Relaxed structures: TiB

In TiB, every Ti atom was replaced by V, Zr or Hf. Each began in the structure of TiB, and the atoms and the lattice relaxed within its symmetry.

TiB (Cmcm), relaxed in LDA (Quantum ESPRESSO):
{"group": "Cmcm", "cell": {"a": 3.228, "b": 8.353, "c": 3.011}, "sites": [["B", "4c", 0, 0.4415, 0.75], ["Ti", "4c", 0, 0.1442, 0.75]]}

TiB (Cmcm), relaxed in r2SCAN-L (VASP):
{"group": "Cmcm", "cell": {"a": 3.279, "b": 8.469, "c": 3.046}, "sites": [["B", "4c", 0, 0.4416, 0.75], ["Ti", "4c", 0, 0.1441, 0.75]]}

VB (Cmcm), relaxed in r2SCAN-L (VASP):
{"group": "Cmcm", "cell": {"a": 3.04, "b": 8.014, "c": 2.959}, "sites": [["B", "4c", 0, 0.4374, 0.75], ["V", "4c", 0, 0.1477, 0.75]]}

ZrB (Cmcm), relaxed in r2SCAN (VASP):
{"group": "Cmcm", "cell": {"a": 3.558, "b": 9.38, "c": 3.25}, "sites": [["B", "4c", 0, 0.4478, 0.75], ["Zr", "4c", 0, 0.1416, 0.75]]}

ZrB (Cmcm), relaxed in PBEsol (VASP):
{"group": "Cmcm", "cell": {"a": 3.516, "b": 9.327, "c": 3.219}, "sites": [["B", "4c", 0, 0.4484, 0.75], ["Zr", "4c", 0, 0.1418, 0.75]]}

ZrB (Cmcm), relaxed in LDA (Quantum ESPRESSO):
{"group": "Cmcm", "cell": {"a": 3.488, "b": 9.286, "c": 3.188}, "sites": [["B", "4c", 0, 0.4494, 0.75], ["Zr", "4c", 0, 0.1421, 0.75]]}

ZrB (Cmcm), relaxed in r2SCAN-L (VASP):
{"group": "Cmcm", "cell": {"a": 3.554, "b": 9.382, "c": 3.246}, "sites": [["B", "4c", 0, 0.4479, 0.75], ["Zr", "4c", 0, 0.1418, 0.75]]}

HfB (Cmcm), relaxed in LDA (Quantum ESPRESSO):
{"group": "Cmcm", "cell": {"a": 3.458, "b": 9.026, "c": 3.177}, "sites": [["B", "4c", 0, 0.4447, 0.75], ["Hf", "4c", 0, 0.1428, 0.75]]}

HfB (Cmcm), relaxed in r2SCAN-L (VASP):
{"group": "Cmcm", "cell": {"a": 3.504, "b": 9.138, "c": 3.22}, "sites": [["B", "4c", 0, 0.4438, 0.75], ["Hf", "4c", 0, 0.1426, 0.75]]}

VB (Cmcm), held on the lattice of TiB, relaxed in r2SCAN (VASP):
{"group": "Cmcm", "cell": {"a": 3.284, "b": 8.478, "c": 3.05}, "sites": [["B", "4c", 0, 0.4399, 0.75], ["V", "4c", 0, 0.1449, 0.75]]}

VB (Cmcm), held on the lattice of TiB, relaxed in PBEsol (VASP):
{"group": "Cmcm", "cell": {"a": 3.255, "b": 8.416, "c": 3.034}, "sites": [["B", "4c", 0, 0.4392, 0.75], ["V", "4c", 0, 0.1446, 0.75]]}

VB (Cmcm), held on the lattice of TiB, relaxed in LDA (Quantum ESPRESSO):
{"group": "Cmcm", "cell": {"a": 3.228, "b": 8.353, "c": 3.011}, "sites": [["B", "4c", 0, 0.4394, 0.75], ["V", "4c", 0, 0.1448, 0.75]]}

VB (Cmcm), held on the lattice of TiB, relaxed in r2SCAN-L (VASP):
{"group": "Cmcm", "cell": {"a": 3.279, "b": 8.469, "c": 3.046}, "sites": [["B", "4c", 0, 0.4401, 0.75], ["V", "4c", 0, 0.145, 0.75]]}
